Relaxed structures: SrY2Ni4Ga2

Films of SrY2Ni4Ga2 were cut with (001) or (110) faces. Each has the bulk's composition, and bare surfaces. Indices refer to the conventional cell of the ordered crystal (C2/m). The in-plane lattice was held at the bulk's, and all atoms relaxed.

The (001) surface of SrY2Ni4Ga2 (C2/m), 7.8 Å film, relaxed in r2SCAN:
9
Lattice="4.1036 0 0 -2.0518 5.1655 0 0 0 19.0062" pbc="T T F"
Y 2.052 2.065 6.513
Ni 0 0.056 6.866
Ga 0 4.324 7.715
Ni 2.052 3.613 8.784
Sr 0 1.279 9.503
Ni 0 4.11 10.222
Ga 2.052 3.398 11.291
Ni 0 2.501 12.14
Y 2.052 0.492 12.493

The (001) surface of SrY2Ni4Ga2 (C2/m), 7.8 Å film, relaxed in PBEsol:
9
Lattice="4.0723 0 0 -2.0362 5.0972 0 0 0 19.0062" pbc="T T F"
Y 2.036 2.057 6.537
Ni 0 0.078 6.873
Ga 0 4.268 7.717
Ni 2.036 3.551 8.792
Sr 0 1.262 9.503
Ni 0 4.07 10.214
Ga 2.036 3.352 11.289
Ni 0 2.445 12.134
Y 2.036 0.466 12.47

The (001) surface of SrY2Ni4Ga2 (C2/m), 7.8 Å film, relaxed in r2SCAN+rVV10:
9
Lattice="4.091 0 0 -2.0455 5.1387 0 0 0 19.0062" pbc="T T F"
Y 2.045 2.06 6.51
Ni 0 0.052 6.868
Ga 0 4.299 7.719
Ni 2.045 3.591 8.79
Sr 0 1.272 9.503
Ni 0 4.092 10.216
Ga 2.045 3.384 11.287
Ni 0 2.492 12.138
Y 2.045 0.484 12.496

The (110) surface of SrY2Ni4Ga2 (C2/m), 7.6 Å film, relaxed in r2SCAN:
18
Lattice="7.9842 -0.0205 0 -0.8291 5.4959 0 0 0 19.6237" pbc="T T F"
Y 2.97 0.459 6.617
Ga 6.016 0.91 6.769
Ni 0.412 1.418 7.041
Sr 7.094 3.921 7.58
Ni 2.332 3.087 7.707
Ni 3.974 4.863 8.236
Ni 6.898 0.888 8.941
Ga 1.32 1.427 9.163
Y 4.376 2.014 9.417
Y 1.962 4.318 10.207
Ga 5.018 4.906 10.461
Ni -0.56 5.445 10.683
Ni 2.364 1.469 11.388
Ni 4.006 3.246 11.916
Sr 7.228 2.391 12.044
Ni 5.926 4.914 12.583
Ga 0.322 5.423 12.855
Y 4.197 0.378 13.007

The (110) surface of SrY2Ni4Ga2 (C2/m), 7.6 Å film, relaxed in PBEsol:
18
Lattice="7.9378 0.0017 0 -0.8091 5.4289 0 0 0 19.6237" pbc="T T F"
Y 2.931 0.452 6.653
Ga 5.97 0.927 6.773
Ni 0.407 1.411 7.044
Ni 2.325 3.064 7.716
Sr 7.074 3.904 7.658
Ni 3.966 4.808 8.241
Ni 6.855 0.919 8.948
Ga 1.315 1.417 9.169
Y 4.347 1.997 9.406
Y 1.971 4.278 10.217
Ga 5.004 4.859 10.455
Ni -0.537 5.356 10.676
Ni 2.352 1.467 11.383
Ni 3.994 3.212 11.908
Sr 7.182 2.373 11.965
Ni 5.912 4.864 12.579
Ga 0.348 5.348 12.851
Y 4.197 0.395 12.971

The (110) surface of SrY2Ni4Ga2 (C2/m), 7.6 Å film, relaxed in r2SCAN+rVV10:
18
Lattice="7.9506 -0.0173 0 -0.8234 5.4692 0 0 0 19.6237" pbc="T T F"
Y 2.955 0.447 6.613
Ga 5.989 0.917 6.772
Ni 0.414 1.427 7.044
Sr 7.062 3.912 7.597
Ni 2.321 3.076 7.705
Ni 3.966 4.84 8.239
Ni 6.87 0.895 8.943
Ga 1.317 1.419 9.165
Y 4.36 2.007 9.415
Y 1.954 4.297 10.209
Ga 4.997 4.885 10.459
Ni -0.556 5.41 10.681
Ni 2.348 1.465 11.384
Ni 3.993 3.228 11.918
Sr 7.203 2.376 12.026
Ni 5.899 4.878 12.58
Ga 0.325 5.388 12.852
Y 4.182 0.388 13.01
